Relaxed structures from a DFT study of interstitial Mo in SnO2 (P42/mnm)

They can include metastable forms and reference structures, such as a clean host or a free molecule. Learned potentials proposed many of the starting structures, and made any amorphous part.

A periodic cell (MoO48Sn24, charge +4, atomic moments summing to 1.8 μB), relaxed in r2SCAN:
73
Lattice="9.5187 0 0 0 9.5187 0 0 0 9.6027" pbc="T T T"
O 6.32 6.163 0.089
O 7.983 3.499 0.155
Sn 7.167 4.869 1.521
O 8.702 0.915 1.567
O 3.932 1.012 1.571
Sn 7.103 2.039 1.576
Sn 2.423 2.384 1.572
O 0.969 3.848 1.573
O 5.548 3.752 1.564
O 3.891 5.772 1.571
O 8.851 5.901 1.571
Sn 2.427 7.236 1.573
Mo 7.218 7.589 1.566
O 0.93 8.599 1.574
O 5.75 8.762 1.574
O 7.969 3.512 2.959
O 6.391 6.177 3.001
Sn 0.104 0.048 3.207
Sn 4.723 0.075 3.228
O 1.54 1.468 3.173
O 3.253 3.361 3.188
Sn 0.243 4.798 3.223
Sn 4.595 4.831 3.228
O 1.614 6.249 3.189
O 3.333 8.142 3.166
O 8.044 8.219 3.202
O 6.247 1.458 3.252
O 8.655 1.08 4.732
O 5.71 3.927 4.704
O 8.668 5.729 4.707
O 5.697 8.565 4.738
O 3.901 0.992 4.817
Sn 2.414 2.386 4.806
Sn 7.168 2.487 4.783
O 0.921 3.804 4.814
O 3.911 5.824 4.813
Sn 2.42 7.249 4.804
Sn 7.196 7.163 4.78
O 0.908 8.626 4.803
Sn 4.864 0.021 6.373
Sn 9.489 0.095 6.374
O 1.488 1.465 6.374
O 6.279 1.511 6.366
O 3.339 3.371 6.365
O 8.04 3.444 6.38
Sn 0.027 4.842 6.373
Sn 4.812 4.794 6.365
O 6.316 6.192 6.364
O 1.496 6.261 6.366
O 8.07 8.132 6.375
O 3.339 8.17 6.371
O 3.908 0.991 7.932
Sn 2.425 2.386 7.932
O 0.935 3.808 7.921
O 3.891 5.82 7.901
Sn 7.186 7.147 7.949
Sn 2.413 7.248 7.931
O 0.905 8.622 7.946
O 8.643 1.058 8.024
Sn 7.155 2.468 7.958
O 5.692 3.909 8.027
O 8.676 5.735 8.05
O 5.713 8.572 8.009
Sn 0.122 0.052 9.546
Sn 4.72 0.062 9.523
O 6.248 1.446 9.504
Sn 0.267 4.788 9.519
Sn 4.575 4.847 9.493
O 1.545 1.475 9.567
O 3.241 3.371 9.555
O 1.624 6.245 9.556
O 3.328 8.134 9.571
O 8.067 8.168 9.577

A periodic cell (MoO96Sn48, charge +4, atomic moments summing to 1.8 μB), relaxed in r2SCAN:
145
Lattice="-9.5187 -9.5187 0 9.5187 -9.5187 0 0 -9.5187 9.6027" pbc="T T T"
O -1.456 -15.741 0.01
Sn -4.754 -14.261 0.009
Sn 0.001 -14.283 0.008
O -3.303 -12.798 0.016
O -6.231 -10.95 0.004
O -1.445 -10.94 0.003
O -8.039 -8.081 -0.001
O 6.214 -8.097 0.007
O -3.238 -3.427 0.116
O -1.566 -6.067 0.189
O -0.948 -18.157 1.598
Sn -2.389 -16.658 1.601
Sn 2.354 -16.681 1.603
O -3.854 -15.214 1.599
O 0.929 -15.211 1.601
O -5.683 -13.334 1.599
O -0.897 -13.331 1.601
O 3.84 -13.344 1.603
Sn -7.114 -11.87 1.603
Sn -2.359 -11.882 1.602
Sn 2.362 -11.883 1.602
Mo 7.189 -11.491 1.601
O -8.631 -10.475 1.605
O 0.943 -10.441 1.601
O 5.655 -10.422 1.608
O -3.764 -10.332 1.603
O -0.825 -8.616 1.603
O 3.842 -8.609 1.602
O -5.637 -8.549 1.603
Sn -2.458 -7.566 1.606
Sn 2.417 -7.157 1.601
O -3.997 -5.827 1.597
O 0.943 -5.699 1.602
Sn -2.382 -4.705 1.561
O -0.71 -3.666 1.606
O 6.342 -12.924 3.032
O -1.58 -6.06 2.989
O -1.505 -20.423 3.248
Sn 0.028 -19.005 3.215
O -3.3 -17.606 3.201
O 1.475 -17.599 3.204
O -6.236 -15.715 3.208
O -1.454 -15.736 3.19
O 3.248 -15.75 3.214
Sn -4.758 -14.263 3.19
Sn 0.004 -14.282 3.194
O -7.996 -12.804 3.215
O -3.304 -12.801 3.184
O 1.494 -12.841 3.21
O -6.23 -10.952 3.2
O 3.319 -10.978 3.199
O -1.447 -10.941 3.202
Sn -4.798 -9.54 3.223
Sn 0.052 -9.545 3.226
Sn 4.722 -9.479 3.239
O 1.476 -8.066 3.202
Sn 4.562 -14.265 3.269
O -3.318 -8.089 3.292
Sn 0.206 -4.772 3.261
Sn -2.358 -21.441 4.84
Sn 2.401 -21.384 4.825
O 0.904 -19.966 4.807
O -5.67 -18.112 4.834
O -0.915 -18.081 4.804
O 3.841 -18.109 4.815
Sn -7.116 -16.676 4.812
Sn 2.357 -16.681 4.827
Sn -2.378 -16.645 4.786
Sn 7.124 -16.618 4.835
O -3.839 -15.208 4.78
O 0.916 -15.212 4.801
O 5.681 -15.154 4.757
O 8.614 -13.38 4.75
O -5.675 -13.335 4.795
O -0.915 -13.337 4.786
Sn -2.375 -11.897 4.782
Sn 2.362 -11.873 4.813
O -3.842 -10.463 4.802
O 5.673 -10.504 4.773
O 0.913 -10.437 4.83
O -0.91 -8.519 4.764
O 0.909 -5.743 4.849
O 3.852 -13.292 4.853
Sn -0.006 -23.78 6.43
O 1.446 -22.335 6.389
O -1.46 -20.479 6.414
O 3.306 -20.471 6.415
Sn -4.728 -19.052 6.407
Sn 4.79 -19.055 6.399
Sn -0.026 -19.007 6.403
O -3.294 -17.579 6.391
O 1.457 -17.593 6.417
O 6.224 -17.58 6.411
O -6.214 -15.732 6.408
O -1.483 -15.685 6.409
O 3.316 -15.728 6.391
O 8.038 -15.696 6.402
Sn -4.757 -14.291 6.363
Sn -0.003 -14.258 6.375
Sn 4.772 -14.282 6.434
O -3.279 -12.86 6.393
O 6.248 -12.851 6.405
O 1.456 -12.818 6.413
O -1.465 -10.972 6.399
O 3.306 -10.95 6.391
Sn -0.031 -9.499 6.406
O 1.447 -8.079 6.391
O 3.829 -22.819 7.933
O 0.921 -15.257 7.949
O 0.913 -24.733 8.003
O -0.916 -22.857 8.019
Sn -2.372 -21.411 8.023
Sn 2.351 -21.393 7.988
O -3.841 -19.978 8.006
O 0.914 -19.95 7.978
O 5.684 -20.02 8.039
O -5.678 -18.107 7.991
O 3.853 -18.115 7.974
O 8.587 -18.11 8.014
O -0.91 -18.032 8.044
Sn -7.163 -16.683 7.977
Sn 2.413 -16.672 7.99
Sn 7.135 -16.655 8.022
Sn -2.4 -16.619 7.968
O -3.856 -15.169 8.039
O 5.682 -15.208 8.021
O 3.85 -13.332 8.005
Sn -2.376 -11.944 7.963
Sn 2.407 -11.864 7.979
O 0.9 -10.455 8.003
O -0.9 -13.378 8.063
Sn 4.541 -23.776 9.522
O -3.316 -17.605 9.52
Sn 0.226 -14.295 9.542
O 3.242 -25.27 9.591
O 1.495 -22.363 9.596
O 3.317 -20.504 9.601
O 8.031 -20.475 9.597
Sn -4.797 -19.057 9.585
Sn 0.051 -19.059 9.581
Sn -9.477 -19.007 9.598
Sn 4.715 -19.007 9.571
O 1.479 -17.581 9.6
O 3.283 -15.71 9.597
O 1.528 -12.802 9.59

A periodic cell (MoO96Sn48, charge +6), relaxed in r2SCAN:
145
Lattice="-9.5187 -9.5187 0 9.5187 -9.5187 0 0 -9.5187 9.6027" pbc="T T T"
O 3.235 -15.68 0.01
O 1.502 -12.799 0.024
O -6.264 -10.94 -0.001
Sn 4.653 -9.566 0.009
Sn -4.826 -9.47 0.025
Sn 0.034 -9.476 0.015
O 3.233 -6.216 0.008
O 1.469 -3.293 0.007
Sn 0.206 -14.277 0.066
O -1.444 -10.935 0.096
Sn -9.44 -9.565 0.079
Sn 4.534 -4.731 0.065
O -0.945 -18.025 1.549
O -3.842 -15.168 1.534
O -0.958 -13.42 1.536
Sn 2.392 -16.659 1.614
O 3.84 -13.315 1.596
Sn -7.159 -11.868 1.618
Sn -2.381 -11.917 1.633
Sn 2.389 -11.86 1.632
Sn 7.133 -11.872 1.58
O -3.863 -10.495 1.563
O 0.911 -10.431 1.604
O 5.691 -10.396 1.568
O -5.685 -8.576 1.63
O -0.925 -8.547 1.589
O 3.872 -8.542 1.584
Sn -2.4 -7.12 1.561
Sn 2.341 -7.141 1.621
O -3.855 -5.675 1.575
O 0.901 -5.676 1.592
O -0.927 -3.789 1.575
Sn -2.37 -16.571 1.672
O 0.866 -15.273 1.651
O -5.666 -13.281 1.653
O -8.612 -10.432 1.669
O -1.479 -20.468 3.195
Sn -0.043 -18.998 3.225
O -3.297 -17.56 3.2
O 1.443 -17.584 3.19
O -6.223 -15.71 3.187
O -1.491 -15.664 3.233
O 3.296 -15.711 3.213
Sn -4.76 -14.274 3.237
Sn 4.759 -14.275 3.163
Sn -0.016 -14.241 3.24
O -8.074 -12.816 3.211
O -3.287 -12.839 3.204
O 1.446 -12.816 3.189
O 6.231 -12.84 3.195
O -6.211 -10.939 3.197
O -1.479 -10.949 3.205
O 3.308 -10.938 3.203
Sn -4.737 -9.515 3.201
Sn -0.042 -9.48 3.174
Sn 4.782 -9.514 3.198
O 1.445 -8.068 3.209
O -3.296 -8.043 3.198
O -1.492 -6.146 3.166
Sn -0.018 -4.722 3.161
O 3.854 -13.282 4.748
O 0.908 -10.433 4.73
Sn -2.371 -7.054 4.726
O 0.863 -5.755 4.75
O 0.911 -19.949 4.795
O -0.926 -18.065 4.81
O 3.87 -18.062 4.815
Sn 2.34 -16.661 4.778
Sn -2.4 -16.638 4.838
O -3.854 -15.193 4.825
O 0.902 -15.194 4.808
O -5.679 -13.314 4.804
O -0.926 -13.307 4.825
Sn -7.131 -11.861 4.768
Sn -2.385 -11.872 4.82
Sn 2.361 -11.869 4.782
Sn 7.136 -11.917 4.766
O 5.655 -10.495 4.837
O -3.827 -10.396 4.832
O 3.834 -8.575 4.77
O -0.943 -8.505 4.85
Sn 2.391 -7.139 4.785
O 5.676 -15.17 4.867
O 8.558 -13.422 4.865
Sn 0.205 -23.794 6.335
O -1.444 -20.454 6.303
Sn 4.536 -14.251 6.337
Sn 0.079 -9.566 6.32
O 1.501 -22.317 6.376
O 3.253 -20.482 6.415
Sn 4.651 -19.085 6.39
Sn -4.827 -18.987 6.375
Sn 0.033 -18.995 6.385
O -3.328 -17.592 6.405
O 1.476 -17.594 6.406
O 6.257 -17.567 6.443
O -6.284 -15.68 6.39
O -1.469 -15.727 6.424
O 3.234 -15.736 6.391
Sn -0.014 -14.267 6.412
Sn -4.774 -14.244 6.411
O -3.328 -12.754 6.42
O 1.469 -12.812 6.393
O -1.464 -10.885 6.414
O 3.254 -10.94 6.401
O 1.408 -8.032 6.412
O 6.31 -12.942 6.6
O 7.897 -15.68 6.674
O 0.893 -24.731 8.001
Sn -2.413 -23.768 8.004
O 3.812 -22.84 8.001
O -0.758 -22.714 8.002
Sn 2.358 -21.408 8.002
Sn -2.304 -20.91 8.001
O 0.86 -20 8.001
O -3.962 -19.917 8.001
O 5.789 -19.767 8.001
O -1.018 -18.217 8.001
O -5.721 -18.096 8.002
O 8.507 -18.073 8.001
O 3.874 -18.048 8.001
Mo 7.036 -17.121 7.999
Sn 2.333 -16.651 8.001
Sn -7.118 -16.649 8.001
Sn -2.415 -16.647 8.001
O 5.504 -15.389 8.001
O -3.878 -15.193 8.001
O 0.911 -15.192 8.001
O -0.905 -13.303 8.002
O 3.819 -13.332 8.002
Sn -2.362 -11.874 8.001
Sn 2.334 -11.861 8.002
O 0.881 -10.385 8.001
O -1.618 -25.195 9.334
O -3.209 -22.459 9.405
O 1.408 -27.069 9.59
Sn 4.744 -23.762 9.591
O 6.19 -22.273 9.583
O 3.254 -20.482 9.587
O 8.055 -20.403 9.588
O -3.328 -17.592 9.596
O 1.477 -17.594 9.596
O 6.257 -17.562 9.557
O -1.468 -15.727 9.578
Sn -0.014 -14.268 9.591

A periodic cell (MoO96Sn48, charge +5, atomic moments summing to 0.9 μB), relaxed in r2SCAN:
145
Lattice="-9.5187 -9.5187 0 9.5187 -9.5187 0 0 -9.5187 9.6027" pbc="T T T"
O 3.251 -15.693 0.008
O 1.525 -12.791 0.009
O -6.254 -10.95 0.005
O 3.277 -10.939 0.003
Sn -4.82 -9.475 0.026
Sn 0.048 -9.479 0.018
Sn 4.713 -9.538 0.002
O 3.233 -6.216 0.009
O 1.476 -3.306 0.007
Sn 0.218 -14.267 0.067
O -1.438 -10.925 0.095
Sn -9.43 -9.584 0.075
Sn 4.549 -4.74 0.06
O -3.85 -15.171 1.54
O -0.928 -13.397 1.542
O -0.923 -18.047 1.552
Sn 2.398 -16.664 1.614
Sn -2.398 -16.617 1.643
O 0.894 -15.261 1.648
O -5.66 -13.288 1.649
O 3.849 -13.326 1.597
Sn -7.155 -11.885 1.621
Sn -2.367 -11.919 1.633
Sn 2.405 -11.86 1.625
Sn 7.14 -11.884 1.583
O -3.856 -10.503 1.561
O 0.919 -10.436 1.609
O 5.697 -10.421 1.583
O -5.68 -8.585 1.631
O -0.916 -8.553 1.591
O 3.875 -8.553 1.595
Sn 2.355 -7.152 1.624
Sn -2.388 -7.126 1.575
O -3.847 -5.688 1.581
O 0.908 -5.688 1.597
O -0.919 -3.804 1.583
O -8.599 -10.446 1.671
O -1.468 -20.476 3.193
Sn -0.036 -19.002 3.222
O -3.294 -17.579 3.207
O 1.45 -17.588 3.188
O -6.215 -15.716 3.189
O -1.488 -15.688 3.202
O 3.303 -15.717 3.211
Sn -4.75 -14.282 3.233
Sn -0.013 -14.257 3.233
Sn 4.768 -14.283 3.167
O -8.065 -12.825 3.218
O -3.276 -12.848 3.198
O 1.455 -12.825 3.183
O 6.242 -12.848 3.202
O -6.203 -10.951 3.193
O -1.467 -10.957 3.208
O 3.316 -10.951 3.208
Sn -4.733 -9.528 3.205
Sn -0.035 -9.483 3.179
Sn 4.785 -9.527 3.197
O -3.293 -8.062 3.194
O 1.451 -8.07 3.213
O -1.489 -6.169 3.199
Sn -0.014 -4.737 3.168
O 0.92 -10.446 4.73
O 0.919 -19.954 4.792
O -0.916 -18.071 4.81
O 3.875 -18.072 4.806
Sn 2.355 -16.671 4.776
Sn -2.388 -16.645 4.826
Sn 7.12 -16.618 4.758
O -3.847 -15.207 4.819
O 0.908 -15.207 4.804
O -5.669 -13.325 4.804
O -0.918 -13.323 4.818
O 3.858 -13.289 4.752
Sn -7.115 -11.86 4.776
Sn -2.378 -11.885 4.818
Sn 2.364 -11.885 4.781
Sn 7.151 -11.919 4.767
O 5.662 -10.503 4.84
O -3.821 -10.421 4.818
O 3.838 -8.585 4.771
O -0.922 -8.528 4.848
Sn 2.398 -7.144 4.787
O 0.894 -5.742 4.753
O -0.929 -22.915 4.859
O 5.668 -15.172 4.861
Sn 0.217 -23.786 6.334
O -1.439 -20.444 6.306
Sn 4.549 -14.26 6.341
Sn 0.088 -9.584 6.325
O 1.525 -22.31 6.392
O 3.277 -20.457 6.398
Sn 4.713 -19.057 6.399
Sn -4.82 -18.993 6.375
Sn 0.048 -18.998 6.383
O -3.317 -17.602 6.405
O 1.48 -17.59 6.402
O 6.268 -17.597 6.449
O -6.267 -15.694 6.393
O -1.462 -15.734 6.419
O 3.233 -15.736 6.391
Sn -4.761 -14.256 6.409
Sn -0.006 -14.278 6.41
O -3.299 -12.797 6.409
O 1.476 -12.824 6.394
O -1.454 -10.908 6.413
O 3.264 -10.95 6.396
O 1.426 -8.046 6.408
O 7.921 -15.631 6.608
O 6.325 -12.93 6.597
O 0.896 -24.736 8.002
Sn -2.394 -23.756 8.002
O 3.835 -22.844 8.002
O -0.743 -22.702 8.002
Sn 2.41 -21.375 8.002
Sn -2.297 -20.912 8.002
O 0.876 -19.995 8.002
O -3.958 -19.924 8.002
O 5.711 -19.9 8.002
O -0.998 -18.214 8.002
O -5.712 -18.1 8.002
O 3.869 -18.063 8.002
O 8.595 -18.102 8.002
Mo 7.185 -17.056 8.002
Sn -7.119 -16.657 8.002
Sn -2.401 -16.656 8.002
Sn 2.35 -16.667 8.002
O 5.519 -15.361 8.001
O -3.867 -15.21 8.002
O 0.917 -15.207 8.002
O -0.899 -13.317 8.002
O 3.832 -13.33 8.002
Sn -2.372 -11.888 8.002
Sn 2.351 -11.873 8.002
O 0.907 -10.41 8.002
O -1.597 -25.149 9.395
O -3.193 -22.449 9.407
O 1.426 -27.083 9.595
Sn 4.757 -23.775 9.594
O 6.219 -22.315 9.594
O 8.065 -20.427 9.591
O -3.316 -17.603 9.598
O 1.48 -17.59 9.601
O 6.266 -17.594 9.555
O -1.462 -15.734 9.585
Sn -0.006 -14.278 9.594

A periodic cell (MoO48Sn24, charge +3, atomic moments summing to 2.8 μB), relaxed in r2SCAN:
73
Lattice="9.5187 0 0 0 9.5187 0 0 0 9.6027" pbc="T T T"
Sn 4.59 0.031 0.045
O 1.586 1.436 0.025
Sn 0.078 4.777 0.039
Sn 4.702 4.774 0.039
O 3.198 8.11 0.024
Sn 0.191 9.517 0.045
O 8.071 3.388 0.08
O 6.227 6.165 0.076
O 8.64 0.93 1.55
O 5.662 8.621 1.548
O 3.891 1.023 1.642
Sn 2.393 2.438 1.632
Sn 7.161 2.35 1.608
O 0.899 3.834 1.633
O 5.661 3.754 1.57
O 3.883 5.715 1.633
O 8.638 5.796 1.57
Sn 2.39 7.109 1.631
Sn 7.139 7.198 1.605
O 0.891 8.526 1.642
Sn 0 0.034 3.203
O 6.293 1.391 3.201
O 1.479 1.452 3.201
O 8.036 3.333 3.201
O 3.306 3.368 3.201
Sn 4.827 4.741 3.202
Sn 9.472 4.805 3.202
O 1.475 6.181 3.2
O 6.261 6.217 3.198
O 3.301 8.099 3.2
O 8.007 8.159 3.199
Sn 4.783 9.515 3.202
O 3.891 1.023 4.761
Sn 7.162 2.349 4.794
Sn 2.391 2.438 4.77
O 0.898 3.835 4.77
O 5.663 3.754 4.832
O 3.884 5.715 4.769
O 8.638 5.795 4.832
Sn 2.389 7.109 4.769
Sn 7.138 7.196 4.79
O 0.891 8.526 4.761
O 8.64 0.929 4.855
O 5.661 8.619 4.854
O 8.072 3.384 6.324
O 6.229 6.161 6.321
Sn 4.59 0.031 6.359
O 1.583 1.438 6.378
O 3.271 3.354 6.405
Sn 0.077 4.776 6.366
Sn 4.701 4.773 6.364
O 1.509 6.194 6.405
O 3.196 8.111 6.377
Sn 0.192 9.516 6.36
O 6.329 1.357 6.559
O 7.968 8.192 6.561
Mo 7.15 0.018 8
O 3.858 0.989 8.004
O 8.85 1.127 8.005
Sn 2.381 2.428 8.003
Sn 7.243 2.761 8.004
O 0.882 3.801 8.004
O 5.677 3.955 8.003
O 8.619 5.593 8.003
O 3.899 5.749 8.002
Sn 7.056 6.793 7.999
Sn 2.4 7.12 8.002
O 5.452 8.424 8
O 0.923 8.56 8.003
O 6.331 1.359 9.442
O 7.969 8.196 9.442
O 3.27 3.357 9.6
O 1.508 6.195 9.6

A periodic cell (MoO48Sn24, charge +6), relaxed in HSE06:
73
Lattice="9.5187 0 0 0 9.5187 0 0 0 9.6027" pbc="T T T"
O 3.279 3.283 0.035
Sn 4.795 4.675 0.012
Sn 0.022 4.784 0.014
O 6.29 6.101 0.016
O 3.298 8.066 0.011
Sn 0.005 9.449 0.039
O 1.477 1.377 0.12
O 8.114 3.335 0.112
O 1.488 6.181 0.134
O 8.1 7.96 0.132
O 8.609 0.959 1.597
Sn 2.559 2.298 1.617
Sn 7.047 2.281 1.554
O 3.978 5.624 1.639
Sn 2.64 7.091 1.603
Sn 6.938 7.099 1.597
O 5.637 8.577 1.628
O 3.925 0.873 1.654
O 0.925 3.796 1.737
O 5.737 3.782 1.65
O 8.799 5.652 1.946
O 0.828 8.44 1.868
Sn 9.501 0.373 3.25
O 1.487 1.614 3.25
O 8.214 3.213 3.25
Mo 0.097 4.252 3.247
O 6.315 1.422 3.251
O 3.351 3.264 3.25
Sn 4.822 4.665 3.251
O 1.681 6.01 3.251
O 6.261 6.149 3.25
Sn 0.054 7.091 3.257
O 3.354 8.033 3.251
O 7.918 8.133 3.251
Sn 4.815 9.504 3.251
O 8.793 5.657 4.564
O 0.83 8.443 4.639
O 3.924 0.872 4.848
O 0.923 3.802 4.761
O 8.61 0.96 4.903
Sn 2.558 2.299 4.883
Sn 7.047 2.282 4.948
O 5.738 3.783 4.852
O 3.979 5.624 4.862
Sn 2.643 7.091 4.9
Sn 6.937 7.096 4.907
O 5.637 8.576 4.874
O 1.476 1.379 6.381
O 8.115 3.333 6.39
O 1.49 6.182 6.367
O 8.097 7.962 6.37
O 6.254 1.403 6.53
O 3.277 3.284 6.465
Sn 4.795 4.675 6.49
Sn 0.021 4.785 6.485
O 6.289 6.101 6.489
O 3.3 8.066 6.492
Sn 0.004 9.448 6.461
Sn 4.774 9.503 6.504
O 3.821 0.9 8.052
O 8.647 0.888 8.052
Sn 2.336 2.308 8.052
Sn 7.243 2.39 8.051
O 0.921 3.809 8.05
O 5.735 3.771 8.052
O 3.852 5.634 8.053
O 8.659 5.714 8.052
Sn 2.382 7.066 8.052
Sn 7.176 7.129 8.053
O 0.901 8.503 8.052
O 5.709 8.538 8.053
O 6.254 1.403 9.574
Sn 4.773 9.504 9.6

A periodic cell (MoO48Sn24, charge +5, net moment 1 μB), relaxed in HSE06:
73
Lattice="9.5187 0 0 0 9.5187 0 0 0 9.6027" pbc="T T T"
O 7.98 3.478 0.192
O 6.417 6.263 0.227
O 8.439 0.569 1.569
O 3.933 1.004 1.568
Sn 7.094 2.046 1.569
Sn 2.445 2.405 1.569
O 5.575 3.797 1.569
O 0.986 3.864 1.569
Sn 7.206 4.898 1.569
O 3.885 5.762 1.568
O 8.881 5.902 1.567
Sn 2.438 7.242 1.568
Mo 7.331 7.787 1.569
O 0.938 8.625 1.568
O 5.79 8.789 1.569
O 7.98 3.478 2.945
O 6.418 6.264 2.91
Sn 0.15 0.062 3.213
Sn 4.709 0.08 3.235
O 1.508 1.513 3.151
O 6.228 1.473 3.239
O 3.254 3.359 3.195
Sn 0.27 4.806 3.218
Sn 4.587 4.832 3.221
O 1.625 6.263 3.187
O 8.081 8.118 3.196
O 3.325 8.151 3.166
O 8.633 1.036 4.711
O 5.719 3.953 4.695
O 8.654 5.712 4.697
O 5.711 8.569 4.729
O 3.884 0.982 4.816
Sn 2.405 2.39 4.812
Sn 7.152 2.476 4.779
O 0.927 3.822 4.811
O 3.925 5.822 4.806
Sn 7.162 7.117 4.794
Sn 2.425 7.241 4.807
O 0.908 8.627 4.795
Sn 4.858 0.017 6.37
Sn 9.474 0.08 6.37
O 1.468 1.472 6.37
O 6.266 1.52 6.37
O 3.336 3.364 6.369
O 8.043 3.413 6.37
Sn 0.019 4.839 6.37
Sn 4.798 4.782 6.37
O 6.301 6.18 6.37
O 1.5 6.261 6.37
O 8.057 8.099 6.37
O 3.338 8.159 6.37
O 3.884 0.983 7.923
Sn 2.405 2.391 7.928
O 0.927 3.822 7.929
O 3.924 5.822 7.933
Sn 7.161 7.116 7.947
Sn 2.425 7.24 7.932
O 0.908 8.627 7.945
O 8.633 1.035 8.028
Sn 7.152 2.475 7.96
O 5.718 3.952 8.044
O 8.655 5.714 8.043
O 5.711 8.569 8.011
Sn 0.151 0.062 9.526
Sn 4.709 0.08 9.505
O 6.228 1.473 9.501
O 3.254 3.359 9.545
Sn 0.27 4.805 9.521
Sn 4.587 4.832 9.517
O 8.078 8.12 9.544
O 1.508 1.514 9.589
O 1.624 6.263 9.553
O 3.326 8.15 9.573

A periodic cell (MoO48Sn24, charge +4, net moment 2 μB), relaxed in HSE06:
73
Lattice="9.5187 0 0 0 9.5187 0 0 0 9.6027" pbc="T T T"
O 1.444 1.354 0
O 3.13 3.259 0.012
O 1.522 6.121 0.013
O 3.197 8.033 0.002
Sn 0.034 9.442 0.046
Sn 4.632 9.445 0.026
Sn 0.172 4.663 0.068
Sn 4.493 4.706 0.053
O 8.006 8.066 0.058
O 5.591 3.768 1.531
O 8.596 5.602 1.546
O 3.854 0.876 1.62
O 8.574 0.941 1.562
Sn 2.344 2.259 1.635
Sn 7.084 2.354 1.618
O 3.833 5.695 1.642
Sn 7.126 7.035 1.613
Sn 2.329 7.114 1.635
O 5.618 8.434 1.551
O 0.835 8.508 1.634
O 0.849 3.684 1.655
O 1.433 1.334 3.198
O 6.206 1.366 3.193
O 3.254 3.245 3.201
O 7.944 3.309 3.207
Sn 4.734 4.667 3.199
Sn 9.461 4.707 3.204
O 1.424 6.128 3.202
O 6.249 6.066 3.196
O 3.249 8.038 3.196
O 7.989 8.005 3.2
Sn 4.776 9.403 3.195
Sn 9.418 9.488 3.197
O 3.851 0.873 4.77
O 8.58 0.942 4.828
Sn 2.342 2.257 4.765
Sn 7.071 2.337 4.785
O 0.841 3.68 4.759
O 3.837 5.695 4.759
Sn 7.121 7.029 4.784
Sn 2.335 7.114 4.765
O 5.611 8.421 4.834
O 0.838 8.506 4.759
O 5.594 3.768 4.863
O 8.587 5.593 4.862
Sn 0.164 4.667 6.342
Sn 4.503 4.703 6.346
O 8.006 8.058 6.333
Sn 0.03 9.436 6.344
O 6.227 1.294 6.373
O 1.442 1.35 6.399
O 3.134 3.257 6.385
O 1.518 6.124 6.385
O 3.203 8.035 6.396
Sn 4.644 9.447 6.363
O 7.881 3.331 6.575
O 6.31 5.992 6.609
O 8.54 0.765 7.993
O 3.833 0.903 7.997
Mo 7.046 1.905 8.004
Sn 2.327 2.261 7.998
O 5.437 3.61 7.999
O 0.857 3.726 8.001
Sn 7.102 4.64 8.024
O 3.796 5.65 8
O 8.719 5.738 8.004
Sn 2.332 7.118 7.999
Sn 7.153 7.465 7.997
O 0.808 8.482 7.999
O 5.563 8.586 8.001
O 6.304 6 9.405
O 7.919 3.349 9.463
O 6.213 1.334 9.6

A periodic cell (MoO48Sn24, charge +3, net moment 3 μB), relaxed in HSE06:
73
Lattice="9.5187 0 0 0 9.5187 0 0 0 9.6027" pbc="T T T"
O 6.336 1.462 0
O 8.122 3.247 0
O 3.354 3.283 0.001
Sn 9.502 4.744 0
Sn 4.807 4.753 0
O 1.435 6.214 -0.001
O 6.187 6.25 0
O 3.494 7.818 0.003
O 7.97 8.038 0
Sn 5.137 9.424 0.002
Mo 2.396 9.508 0
O 3.735 0.799 1.435
O 1.058 8.696 1.436
Sn 7.154 2.438 1.638
Sn 2.402 2.546 1.642
O 0.964 3.938 1.624
O 5.73 3.865 1.599
O 3.825 5.557 1.625
O 8.58 5.633 1.598
Sn 2.389 6.952 1.643
Sn 7.155 7.058 1.638
O 8.549 0.909 1.669
O 5.762 8.588 1.672
Sn 0.057 0.002 3.207
O 1.482 1.482 3.153
O 6.141 1.476 3.172
O 3.39 3.25 3.234
O 8.088 3.259 3.231
Sn 4.817 4.746 3.232
Sn 9.493 4.751 3.232
O 1.401 6.247 3.234
O 6.221 6.239 3.232
O 3.309 8.015 3.155
O 8.169 8.02 3.171
Sn 4.734 9.494 3.21
O 3.78 0.848 4.802
O 8.601 0.879 4.8
Sn 7.122 2.313 4.801
Sn 2.378 2.359 4.801
O 0.954 3.839 4.801
O 5.738 3.832 4.801
O 3.836 5.659 4.801
O 8.571 5.665 4.801
Sn 2.411 7.139 4.802
Sn 7.186 7.184 4.802
O 5.708 8.618 4.803
O 1.009 8.65 4.801
Sn 0.056 0.003 6.393
O 1.48 1.483 6.448
O 6.14 1.477 6.431
O 3.389 3.251 6.368
O 8.087 3.258 6.371
Sn 4.816 4.746 6.371
Sn 9.492 4.751 6.371
O 1.401 6.247 6.369
O 6.221 6.238 6.371
O 3.308 8.015 6.45
O 8.168 8.021 6.432
Sn 4.732 9.495 6.396
O 8.546 0.908 7.931
O 5.759 8.588 7.934
Sn 7.153 2.438 7.964
Sn 2.402 2.546 7.96
O 0.965 3.939 7.978
O 5.729 3.864 8.005
O 3.826 5.559 7.979
O 8.579 5.633 8.004
Sn 2.388 6.951 7.96
Sn 7.155 7.059 7.965
O 3.732 0.802 8.165
O 1.055 8.698 8.168
Sn 9.173 0.073 9.601
O 1.296 1.677 9.6
